Pb3Sn2GeP6 (P31m)

This crystal was modelled from PbSnP2 (P3m1; itself made from InP by substitution) by replacing 33.3% of the Sn by Ge in an ordered pattern.

Method
VASP relaxed the cell in r2SCAN+D3(BJ), with PBE PAW potentials (P, Ge_d, Sn_d, Pb_d), a 500 eV cutoff, Gaussian smearing of 0.02 eV. That geometry also served for the hybrid PBEsol0 (VASP). A copy was also relaxed with PBE+D3(BJ) (VASP).

Computing times, on virtual CPUs of a shared server
Method | k-points | One run
r2SCAN+D3(BJ) (VASP) | 4×4×3 | not given
r2SCAN+D3(BJ) (GPAW) | 4×4×3 | 12 min on 6 CPUs
PBE+D3(BJ) (VASP) | 4×4×3 | not given
r2SCAN (VASP) | 4×4×3 | not given
PBEsol0 (VASP) | 3×3×2 | not given
One run is the wall time to compute the 12-atom cell from scratch, at fixed geometry with those k-points, plus any analysis of its bands, orbitals and charges, which differs between methods.

A machine-learned potential finds that this structure, once disturbed, distorts and gains at least 43 meV per atom. The PBEsol0 k-mesh misses a band edge, which was reached by a step of 0.34 eV along the r2SCAN+D3(BJ) bands. Spin-orbit coupling is left out of the properties listed below, though the crystal holds Pb. The formation energy's elemental references include orthorhombic P.

Structure
Trigonal, P31m (No. 157), with a = 6.799 Å, c = 8.791 Å
P 1a (0, 0, 0.802), 2b (1/3, 2/3, 0.823), 3c (0, 0.6873, 0.420)
Ge 1a (0, 0, 0.540)
Sn 2b (1/3, 2/3, 0.540)
Pb 3c (0, 0.6767, 0.975)

Sn has 4 P at 2.48 to 2.57 Å; Ge has 4 P at 2.30 to 2.38 Å.

Stability
In r2SCAN+D3(BJ) it is unstable against its elements.

Properties
Band gap (eV): r2SCAN+D3(BJ) gives 0.79, PBEsol0 gives 1.75, PBE+D3(BJ) gives 0.44
Formation energy (eV/atom): r2SCAN+D3(BJ) gives 0.048, PBE+D3(BJ) gives 0.118
Volume per atom (Å³): r2SCAN+D3(BJ) gives 29.33, PBE+D3(BJ) gives 28.98
Harmonic-mean electron mass (m_e): r2SCAN+D3(BJ) gives 0.334, PBE+D3(BJ) gives 0.316

In r2SCAN+D3(BJ) the gap is indirect; the valence edge is mainly P p.